Relaxed structures: CS2

Hydrostatic pressure was applied to CS2. The atoms and the lattice relaxed at each pressure.

CS2 (P42/mnm), at 0.5 GPa, relaxed in HSE06+D3 (VASP):
{"group": "P4_2/mnm", "cell": {"a": 5.218, "c": 6.086}, "sites": [["C", "2a", 0, 0, 0], ["S", "4f", 0.2087, 0.2087, 0]]}

CS2 (P42/mnm), at 0.5 GPa, relaxed in LDA (GPAW):
{"group": "P4_2/mnm", "cell": {"a": 4.888, "c": 5.399}, "sites": [["C", "2a", 0, 0, 0], ["S", "4f", 0.2242, 0.2242, 0]]}

CS2 (P42/mnm), at 1 GPa, relaxed in HSE06+D3 (VASP):
{"group": "P4_2/mnm", "cell": {"a": 5.105, "c": 5.933}, "sites": [["C", "2a", 0, 0, 0], ["S", "4f", 0.2132, 0.2132, 0]]}

CS2 (P42/mnm), at 1 GPa, relaxed in rVV10 (our DFT code):
{"group": "P4_2/mnm", "cell": {"a": 4.983, "c": 5.66}, "sites": [["C", "2a", 0, 0, 0], ["S", "4f", 0.2216, 0.2216, 0]]}

CS2 (P42/mnm), at 1 GPa, relaxed in r2SCAN+D3(BJ) (our DFT code):
{"group": "P4_2/mnm", "cell": {"a": 5.017, "c": 5.68}, "sites": [["C", "2a", 0, 0, 0], ["S", "4f", 0.2183, 0.2183, 0]]}

CS2 (P42/mnm), at 1 GPa, relaxed in LDA (GPAW):
{"group": "P4_2/mnm", "cell": {"a": 4.819, "c": 5.366}, "sites": [["C", "2a", 0, 0, 0], ["S", "4f", 0.2273, 0.2273, 0]]}
